Computed properties of Y2PtIn (P4/mmm)

Y2PtIn was derived from Y2IrIn (P4/mmm) by replacing Ir by Pt.

How was it computed?
The geometry is from r2SCAN (500 eV cutoff) under symmetry constraints. Values from PBEsol follow a separate relaxation.

Computing times, on virtual CPUs of a shared AMD EPYC server
Method | k-points | One run
r2SCAN | 11×11×5 | 34 s on 1 CPU
PBEsol | 11×11×5 | 30 s on 1 CPU
HSE06 | 9×9×4 | 60 s on 2 CPUs
One run is the wall time to compute the 4-atom cell from scratch, at fixed geometry with those k-points, plus any analysis of its bands, orbitals and charges, which differs between methods.

The plasma energy is the unscreened one, from the bands' slopes on the Fermi surface, which was sampled on a fine grid of its own, and not on the k-mesh. It is not the plasmon's energy, which is shifted by transitions between bands. Among metals that have been measured, Drude fits to optical data mostly come within 10% of such values for simple and noble metals. They are up to about 40% lower for transition metals and their compounds, and lower still for strongly correlated ones. The mean over directions is a root mean square. Spin-orbit coupling can matter with Pt: in tests on metals with 5d elements, it lowered the plasma energy by 5% typically and 17% at most. The product ρλ of resistivity and mean free path follows from the Fermi surface alone, which was sampled on a fine grid of its own, and not on the k-mesh. It assumes one mean free path λ for all electrons, and gives neither ρ nor λ by itself. The smaller it is, the less resistivity a thin film's or wire's surfaces add. As a guide to real films it is rough: among metals that have been measured, fits to resistivity against thickness match it for some, and are larger for most, at times tenfold. The mean over directions is a harmonic one. Spin-orbit coupling can matter with Pt: in tests on W and Pt, it raised ρλ by 10 to 25%.

Where are the atoms?
Tetragonal, P4/mmm (No. 123), with a = 3.564 Å, c = 7.512 Å
Y 2g (0, 0, 0.222)
In 1d (1/2, 1/2, 1/2)
Pt 1c (1/2, 1/2, 0)

What is known of its stability?
At 0 K, PBEsol finds an imaginary vibration in a supercell of 128 atoms, which may only come from too few k-points.

What does the calculation predict?
Method | Formation energy (eV/atom) | Volume per atom (Å³) | Drude plasma energy (mean over directions), in eV | Resistivity times mean free path, ρλ (mean over directions), in 10⁻¹⁶ Ω m²
r2SCAN | −0.963 | 23.85 | 4.52 | 15.0
PBEsol | −0.863 | 23.05 | 4.18 | 14.6

It has no band gap in r2SCAN. It has none in HSE06 either.